Monoclinic In5Br3I2 from first principles

This crystal was modelled from Tl5Br3I2 (C2/m) by replacing Tl by In.

Our DFT code relaxed the cell in r2SCAN, with our DFT code's soft PAW datasets, plane waves to 500 eV, Gaussian smearing of 0.02 eV. That geometry also served for the hybrid HSE06 (our DFT code). A copy was also relaxed with PBEsol (our DFT code) and the machine-learned potential PET-OMAD-S.

Computing times, on virtual CPUs of a shared AMD EPYC server
Method | k-points | One run
r2SCAN (our DFT code) | 6×6×6 | 70 s on 2 CPUs
PBEsol (our DFT code) | 6×6×6 | 90 s on 1 CPU
OFR2 (VASP) | 6×6×6 | not given
r2SCAN+SOC (our DFT code) | 6×6×6 | 54 s on 6 CPUs
HSE06 (our DFT code) | 3×3×3 | 44 s on 2 CPUs
sX-LDA (VASP) | 3×3×3 | not given
PET-OMAD-S | n/a | under 1 s on 1 CPU
One run is the wall time to compute the 10-atom cell from scratch, at fixed geometry with those k-points, plus any analysis of its bands, orbitals and charges, which differs between methods.

Spin-orbit coupling is left out of the properties listed below, though the crystal holds I. The formation energy's elemental references include the Br2 molecule and the I2 molecule.

data_In5Br3I2
_symmetry_space_group_name_H-M 'C2/m'
_symmetry_Int_Tables_number 12
_cell_length_a 16.81
_cell_length_b 4.769
_cell_length_c 11.986
_cell_angle_alpha 90
_cell_angle_beta 126.29
_cell_angle_gamma 90
loop_
_atom_site_label
_atom_site_fract_x
_atom_site_fract_y
_atom_site_fract_z
Br1 0 0.5 0.5
Br2 0.1196 0 0.8565
I1 0.6393 0 0.2559
In1 0 0 0
In2 0.0953 0 0.4192
In3 0.2894 0 0.2026

Band gap (eV): r2SCAN gives 1.34, HSE06 gives 1.60, PBEsol gives 0.62
Formation energy (eV/atom): r2SCAN gives −0.728, PBEsol gives −0.622, PET-OMAD-S gives −0.603
Volume per atom (Å³): r2SCAN gives 38.72, PBEsol gives 35.95, PET-OMAD-S gives 36.01
Bulk modulus (GPa): PBEsol gives 15, PET-OMAD-S gives 16
Harmonic-mean electron mass (m_e): r2SCAN gives 0.279, PBEsol gives 0.216
Harmonic-mean hole mass (m_e): r2SCAN gives 0.34, PBEsol gives 0.26
Mean electronic permittivity: r2SCAN gives 6.03

In r2SCAN the gap is indirect; the valence edge is mainly In s and I p; the conduction edge is mainly In p.

At 0 K, r2SCAN finds a vibration that is very soft or unstable.